Relaxed structures: Y2Co2Zn

One point defect at a time was put into Y2Co2Zn: Co vacancy; Y-on-Zn antisite; Co-on-Y antisite. The perfect cell has 30 atoms. Its lattice was held, and the atoms relaxed.

Y2Co2Zn (P4/mbm), relaxed in PBEsol:
{"group": "P4/mbm", "cell": {"a": 6.687, "c": 3.949}, "sites": [["Co", "4h", 0.1171, 0.3829, 0.5], ["Y", "4g", 0.1816, 0.6816, 0], ["Zn", "2b", 0, 0, 0.5]]}

A neutral Co vacancy in Y2Co2Zn (P4/mbm), 30-atom cell, spin-polarized, relaxed in PBEsol:
{"group": "Amm2", "cell": {"a": 11.848, "b": 9.457, "c": 9.457}, "sites": [["Co", "2a", 0, 0, 0.103], ["Co", "4c", 0.3293, 0, 0.8836], ["Co", "4c", 0.3328, 0, 0.117], ["Co", "4d", 0, 0.1178, 0.5024], ["Co", "8f", 0.3307, 0.1166, 0.5024], ["Y", "2b", 0.5, 0, 0.3204], ["Y", "2b", 0.5, 0, 0.683], ["Y", "4c", 0.1635, 0, 0.6827], ["Y", "4c", 0.1636, 0, 0.3163], ["Y", "4e", 0.5, 0.182, 0.0027], ["Y", "8f", 0.1652, 0.182, 0.0002], ["Zn", "4d", 0, 0.2372, 0.2428], ["Zn", "8f", 0.3317, 0.2497, 0.7513]]}

A neutral Y-on-Zn antisite in Y2Co2Zn (P4/mbm), 30-atom cell, relaxed in PBEsol:
{"group": "P4/m", "cell": {"a": 6.687, "c": 11.848}, "sites": [["Co", "4j", 0.1313, 0.3995, 0], ["Co", "8l", 0.1154, 0.3811, 0.3364], ["Y", "1a", 0, 0, 0], ["Y", "4k", 0.182, 0.6817, 0.5], ["Y", "8l", 0.1878, 0.6729, 0.1742], ["Zn", "1c", 0.5, 0.5, 0], ["Zn", "2g", 0, 0, 0.3266], ["Zn", "2h", 0.5, 0.5, 0.3426]]}

A neutral Co-on-Y antisite in Y2Co2Zn (P4/mbm), 30-atom cell, spin-polarized, relaxed in PBEsol:
{"group": "Amm2", "cell": {"a": 11.848, "b": 9.457, "c": 9.457}, "sites": [["Co", "2a", 0, 0, 0.6702], ["Co", "2b", 0.5, 0, 0.1374], ["Co", "2b", 0.5, 0, 0.9028], ["Co", "4c", 0.1484, 0, 0.8343], ["Co", "4c", 0.1624, 0, 0.0852], ["Co", "4e", 0.5, 0.1168, 0.4836], ["Co", "8f", 0.1566, 0.1164, 0.5335], ["Y", "2a", 0, 0, 0.3304], ["Y", "4c", 0.3177, 0, 0.3228], ["Y", "4c", 0.3445, 0, 0.682], ["Y", "4d", 0, 0.1814, 0.9961], ["Y", "8f", 0.3295, 0.1807, 0.0006], ["Zn", "4e", 0.5, 0.2476, 0.2484], ["Zn", "8f", 0.1635, 0.2429, 0.2546]]}
